Relaxed structures: ScRuPtSn

In ScRuPtSn, every Ru atom was replaced by Cu, Rh or Ir. Each began in the structure of ScRuPtSn, and the atoms and the lattice relaxed within its symmetry.

ScRuPtSn (I-4m2), relaxed in LDA (VASP):
{"group": "I-4m2", "cell": {"a": 4.255, "c": 7.136}, "sites": [["Pt", "2c", 0, 0.5, 0.25], ["Ru", "2d", 0, 0.5, 0.75], ["Sc", "2a", 0, 0, 0], ["Sn", "2b", 0, 0, 0.5]]}

ScRuPtSn (I-4m2), relaxed in OFR2 (VASP):
{"group": "I-4m2", "cell": {"a": 4.293, "c": 7.194}, "sites": [["Pt", "2c", 0, 0.5, 0.25], ["Ru", "2d", 0, 0.5, 0.75], ["Sc", "2a", 0, 0, 0], ["Sn", "2b", 0, 0, 0.5]]}

ScRuPtSn (I-4m2), relaxed in r2SCAN+rVV10 (VASP):
{"group": "I-4m2", "cell": {"a": 4.312, "c": 7.173}, "sites": [["Pt", "2c", 0, 0.5, 0.25], ["Ru", "2d", 0, 0.5, 0.75], ["Sc", "2a", 0, 0, 0], ["Sn", "2b", 0, 0, 0.5]]}

ScRuPtSn (I-4m2), relaxed in HSE06 (our DFT code):
{"group": "I-4m2", "cell": {"a": 4.314, "c": 7.146}, "sites": [["Pt", "2c", 0, 0.5, 0.25], ["Ru", "2d", 0, 0.5, 0.75], ["Sc", "2a", 0, 0, 0], ["Sn", "2b", 0, 0, 0.5]]}

ScRuPtSn (I-4m2), relaxed in rev-vdW-DF2 (CP2K):
{"group": "I-4m2", "cell": {"a": 4.344, "c": 7.293}, "sites": [["Pt", "2c", 0, 0.5, 0.25], ["Ru", "2d", 0, 0.5, 0.75], ["Sc", "2a", 0, 0, 0], ["Sn", "2b", 0, 0, 0.5]]}

ScCuPtSn (F-43m), unstable to distortion according to a learned potential, relaxed in LDA (VASP):
{"group": "F-43m", "cell": {"a": 6.388}, "sites": [["Cu", "4c", 0.25, 0.25, 0.25], ["Pt", "4d", 0.25, 0.25, 0.75], ["Sc", "4a", 0, 0, 0], ["Sn", "4b", 0, 0, 0.5]]}

ScCuPtSn (F-43m), unstable to distortion according to a learned potential, relaxed in OFR2 (VASP):
{"group": "F-43m", "cell": {"a": 6.448}, "sites": [["Cu", "4c", 0.25, 0.25, 0.25], ["Pt", "4d", 0.25, 0.25, 0.75], ["Sc", "4a", 0, 0, 0], ["Sn", "4b", 0, 0, 0.5]]}

ScCuPtSn (F-43m), unstable to distortion according to a learned potential, relaxed in r2SCAN+rVV10 (VASP):
{"group": "F-43m", "cell": {"a": 6.461}, "sites": [["Cu", "4d", 0.25, 0.25, 0.75], ["Pt", "4c", 0.25, 0.25, 0.25], ["Sc", "4a", 0, 0, 0], ["Sn", "4b", 0, 0, 0.5]]}

ScCuPtSn (F-43m), unstable to distortion according to a learned potential, relaxed in HSE06 (our DFT code):
{"group": "F-43m", "cell": {"a": 6.482}, "sites": [["Cu", "4d", 0.25, 0.25, 0.75], ["Pt", "4c", 0.25, 0.25, 0.25], ["Sc", "4a", 0, 0, 0], ["Sn", "4b", 0, 0, 0.5]]}

ScCuPtSn (F-43m), unstable to distortion according to a learned potential, relaxed in rev-vdW-DF2 (CP2K):
{"group": "F-43m", "cell": {"a": 6.54}, "sites": [["Cu", "4d", 0.25, 0.25, 0.75], ["Pt", "4c", 0.25, 0.25, 0.25], ["Sc", "4a", 0, 0, 0], ["Sn", "4b", 0, 0, 0.5]]}

ScRhPtSn (I-4m2), relaxed in LDA (VASP):
{"group": "I-4m2", "cell": {"a": 4.148, "c": 7.539}, "sites": [["Pt", "2c", 0, 0.5, 0.25], ["Rh", "2d", 0, 0.5, 0.75], ["Sc", "2a", 0, 0, 0], ["Sn", "2b", 0, 0, 0.5]]}

ScRhPtSn (I-4m2), relaxed in OFR2 (VASP):
{"group": "I-4m2", "cell": {"a": 4.191, "c": 7.585}, "sites": [["Pt", "2c", 0, 0.5, 0.25], ["Rh", "2d", 0, 0.5, 0.75], ["Sc", "2a", 0, 0, 0], ["Sn", "2b", 0, 0, 0.5]]}

ScRhPtSn (I-4m2), relaxed in rev-vdW-DF2 (CP2K):
{"group": "I-4m2", "cell": {"a": 4.234, "c": 7.714}, "sites": [["Pt", "2c", 0, 0.5, 0.25], ["Rh", "2d", 0, 0.5, 0.75], ["Sc", "2a", 0, 0, 0], ["Sn", "2b", 0, 0, 0.5]]}

ScIrPtSn (I-4m2), relaxed in PBEsol (our DFT code):
{"group": "I-4m2", "cell": {"a": 4.156, "c": 7.692}, "sites": [["Ir", "2d", 0, 0.5, 0.75], ["Pt", "2c", 0, 0.5, 0.25], ["Sc", "2a", 0, 0, 0], ["Sn", "2b", 0, 0, 0.5]]}

ScIrPtSn (I-4m2), relaxed in LDA (VASP):
{"group": "I-4m2", "cell": {"a": 4.131, "c": 7.656}, "sites": [["Ir", "2d", 0, 0.5, 0.75], ["Pt", "2c", 0, 0.5, 0.25], ["Sc", "2a", 0, 0, 0], ["Sn", "2b", 0, 0, 0.5]]}

ScIrPtSn (I-4m2), relaxed in OFR2 (VASP):
{"group": "I-4m2", "cell": {"a": 4.17, "c": 7.687}, "sites": [["Ir", "2d", 0, 0.5, 0.75], ["Pt", "2c", 0, 0.5, 0.25], ["Sc", "2a", 0, 0, 0], ["Sn", "2b", 0, 0, 0.5]]}

ScIrPtSn (I-4m2), relaxed in r2SCAN+rVV10 (VASP):
{"group": "I-4m2", "cell": {"a": 4.182, "c": 7.688}, "sites": [["Ir", "2d", 0, 0.5, 0.75], ["Pt", "2c", 0, 0.5, 0.25], ["Sc", "2a", 0, 0, 0], ["Sn", "2b", 0, 0, 0.5]]}

ScIrPtSn (I-4m2), relaxed in HSE06 (our DFT code):
{"group": "I-4m2", "cell": {"a": 4.18, "c": 7.677}, "sites": [["Ir", "2d", 0, 0.5, 0.75], ["Pt", "2c", 0, 0.5, 0.25], ["Sc", "2a", 0, 0, 0], ["Sn", "2b", 0, 0, 0.5]]}

ScIrPtSn (I-4m2), relaxed in rev-vdW-DF2 (CP2K):
{"group": "I-4m2", "cell": {"a": 4.211, "c": 7.8}, "sites": [["Ir", "2d", 0, 0.5, 0.75], ["Pt", "2c", 0, 0.5, 0.25], ["Sc", "2a", 0, 0, 0], ["Sn", "2b", 0, 0, 0.5]]}
